Relaxed structures: RbAu

In RbAu, one Au atom in 16 was replaced by Zn, Cd or Hg. All runs used one cell of 32 atoms, in which the atoms and the lattice relaxed.

RbAu (Pm-3m), relaxed in r2SCAN:
{"group": "Pm-3m", "cell": {"a": 4.099}, "sites": [["Au", "1b", 0.5, 0.5, 0.5], ["Rb", "1a", 0, 0, 0]]}

RbAu (Pm-3m), relaxed in r2SCAN+D4:
{"group": "Pm-3m", "cell": {"a": 4.071}, "sites": [["Au", "1b", 0.5, 0.5, 0.5], ["Rb", "1a", 0, 0, 0]]}

Zn substituting for Au in RbAu (Pm-3m), 1 in 16, spin-polarized, relaxed in r2SCAN:
{"group": "Fm-3m", "cell": {"a": 16.426}, "sites": [["Au", "4b", 0, 0, 0.5], ["Au", "8c", 0.25, 0.25, 0.25], ["Au", "24d", 0, 0.25, 0.25], ["Au", "24e", 0, 0, 0.2409], ["Rb", "32f", 0.1244, 0.1244, 0.3756], ["Rb", "32f", 0.1294, 0.1294, 0.1294], ["Zn", "4a", 0, 0, 0]]}

Zn substituting for Au in RbAu (Pm-3m), 1 in 16, spin-polarized, relaxed in PBE:
{"group": "Fm-3m", "cell": {"a": 16.805}, "sites": [["Au", "4b", 0, 0, 0.5], ["Au", "8c", 0.25, 0.25, 0.25], ["Au", "24d", 0, 0.25, 0.25], ["Au", "24e", 0, 0, 0.2394], ["Rb", "32f", 0.1245, 0.1245, 0.3755], ["Rb", "32f", 0.1295, 0.1295, 0.1295], ["Zn", "4a", 0, 0, 0]]}

Zn substituting for Au in RbAu (Pm-3m), 1 in 16, spin-polarized, relaxed in r2SCAN+D4:
{"group": "Fm-3m", "cell": {"a": 16.315}, "sites": [["Au", "4b", 0, 0, 0.5], ["Au", "8c", 0.25, 0.25, 0.25], ["Au", "24d", 0, 0.25, 0.25], ["Au", "24e", 0, 0, 0.2412], ["Rb", "32f", 0.1243, 0.1243, 0.3757], ["Rb", "32f", 0.1293, 0.1293, 0.1293], ["Zn", "4a", 0, 0, 0]]}

Cd substituting for Au in RbAu (Pm-3m), 1 in 16, spin-polarized, relaxed in r2SCAN:
{"group": "Fm-3m", "cell": {"a": 16.449}, "sites": [["Au", "4b", 0, 0, 0.5], ["Au", "8c", 0.25, 0.25, 0.25], ["Au", "24d", 0, 0.25, 0.25], ["Au", "24e", 0, 0, 0.2393], ["Cd", "4a", 0, 0, 0], ["Rb", "32f", 0.1241, 0.1241, 0.3759], ["Rb", "32f", 0.1303, 0.1303, 0.1303]]}

Cd substituting for Au in RbAu (Pm-3m), 1 in 16, spin-polarized, relaxed in PBE:
{"group": "Fm-3m", "cell": {"a": 16.83}, "sites": [["Au", "4b", 0, 0, 0.5], ["Au", "8c", 0.25, 0.25, 0.25], ["Au", "24d", 0, 0.25, 0.25], ["Au", "24e", 0, 0, 0.2384], ["Cd", "4a", 0, 0, 0], ["Rb", "32f", 0.1243, 0.1243, 0.3757], ["Rb", "32f", 0.1303, 0.1303, 0.1303]]}

Cd substituting for Au in RbAu (Pm-3m), 1 in 16, spin-polarized, relaxed in r2SCAN+D4:
{"group": "Fm-3m", "cell": {"a": 16.338}, "sites": [["Au", "4b", 0, 0, 0.5], ["Au", "8c", 0.25, 0.25, 0.25], ["Au", "24d", 0, 0.25, 0.25], ["Au", "24e", 0, 0, 0.2397], ["Cd", "4a", 0, 0, 0], ["Rb", "32f", 0.1241, 0.1241, 0.3759], ["Rb", "32f", 0.1302, 0.1302, 0.1302]]}

Hg substituting for Au in RbAu (Pm-3m), 1 in 16, spin-polarized, relaxed in r2SCAN:
{"group": "Fm-3m", "cell": {"a": 16.433}, "sites": [["Au", "4b", 0, 0, 0.5], ["Au", "8c", 0.25, 0.25, 0.25], ["Au", "24d", 0, 0.25, 0.25], ["Au", "24e", 0, 0, 0.2412], ["Hg", "4a", 0, 0, 0], ["Rb", "32f", 0.1243, 0.1243, 0.3757], ["Rb", "32f", 0.1296, 0.1296, 0.1296]]}

Hg substituting for Au in RbAu (Pm-3m), 1 in 16, spin-polarized, relaxed in PBE:
{"group": "Fm-3m", "cell": {"a": 16.821}, "sites": [["Au", "4b", 0, 0, 0.5], ["Au", "8c", 0.25, 0.25, 0.25], ["Au", "24d", 0, 0.25, 0.25], ["Au", "24e", 0, 0, 0.2403], ["Hg", "4a", 0, 0, 0], ["Rb", "32f", 0.1243, 0.1243, 0.3757], ["Rb", "32f", 0.1298, 0.1298, 0.1298]]}

Hg substituting for Au in RbAu (Pm-3m), 1 in 16, spin-polarized, relaxed in r2SCAN+D4:
{"group": "Fm-3m", "cell": {"a": 16.322}, "sites": [["Au", "4b", 0, 0, 0.5], ["Au", "8c", 0.25, 0.25, 0.25], ["Au", "24d", 0, 0.25, 0.25], ["Au", "24e", 0, 0, 0.2415], ["Hg", "4a", 0, 0, 0], ["Rb", "32f", 0.1243, 0.1243, 0.3757], ["Rb", "32f", 0.1295, 0.1295, 0.1295]]}
